Relaxed structures: PtSb2

Films of PtSb2 with (001) faces were cut to different thicknesses. Each has the bulk's composition, and bare surfaces. The in-plane lattice was held at the bulk's, and all atoms relaxed.

PtSb2 (Pa-3), relaxed in PBE (Quantum ESPRESSO):
{"group": "Pa-3", "cell": {"a": 6.551}, "sites": [["Pt", "4a", 0, 0, 0], ["Sb", "8c", 0.1253, 0.6253, 0.8747]]}

The (001) surface of PtSb2 (Pa-3), 6.5 Å film, relaxed in PBE (Quantum ESPRESSO):
12
Lattice="6.5515 0 0 0 6.5515 0 0 0 17.9157" pbc="T T F"
Sb 5.63 0.925 6.653
Sb 4.197 4.2 6.653
Pt 6.481 3.235 7.566
Pt 3.346 6.511 7.566
Sb 2.415 2.392 7.94
Sb 0.861 5.668 7.94
Sb 5.691 2.392 9.976
Sb 4.137 5.668 9.976
Pt 3.206 3.235 10.35
Pt 0.07 6.511 10.35
Sb 2.355 0.925 11.263
Sb 0.921 4.2 11.263

The (001) surface of PtSb2 (Pa-3), 9.8 Å film, relaxed in PBE (Quantum ESPRESSO):
18
Lattice="6.5515 0 0 0 6.5515 0 0 0 21.189" pbc="T T F"
Sb 5.584 1.358 6.594
Sb 4.243 4.634 6.594
Pt 3.317 0.362 7.61
Pt 6.51 3.637 7.61
Sb 2.48 2.834 8.014
Sb 0.796 6.109 8.014
Sb 5.697 2.405 9.814
Sb 4.131 5.68 9.814
Pt 0 0 10.594
Pt 3.276 3.276 10.594
Sb 2.421 0.871 11.375
Sb 0.855 4.147 11.375
Sb 5.755 0.442 13.175
Sb 4.072 3.718 13.175
Pt 0.042 2.914 13.579
Pt 3.234 6.19 13.579
Sb 2.308 1.918 14.595
Sb 0.968 5.193 14.595

The (001) surface of PtSb2 (Pa-3), 13.1 Å film, relaxed in PBE (Quantum ESPRESSO):
24
Lattice="6.5515 0 0 0 6.5515 0 0 0 24.4623" pbc="T T F"
Sb 5.59 1.145 6.614
Sb 4.238 4.421 6.614
Pt 3.312 0.158 7.588
Pt 6.516 3.434 7.588
Sb 2.465 2.625 8.043
Sb 0.81 5.901 8.043
Sb 5.689 2.204 9.797
Sb 4.138 5.479 9.797
Pt 3.256 3.083 10.606
Pt 0.02 6.359 10.606
Sb 2.471 0.612 11.383
Sb 0.805 3.888 11.383
Sb 5.747 0.612 13.08
Sb 4.081 3.888 13.08
Pt 6.532 3.083 13.856
Pt 3.295 6.359 13.856
Sb 2.414 2.204 14.665
Sb 0.862 5.479 14.665
Sb 5.741 2.625 16.419
Sb 4.086 5.901 16.419
Pt 0.036 0.158 16.874
Pt 3.24 3.434 16.874
Sb 2.314 1.145 17.849
Sb 0.962 4.421 17.849
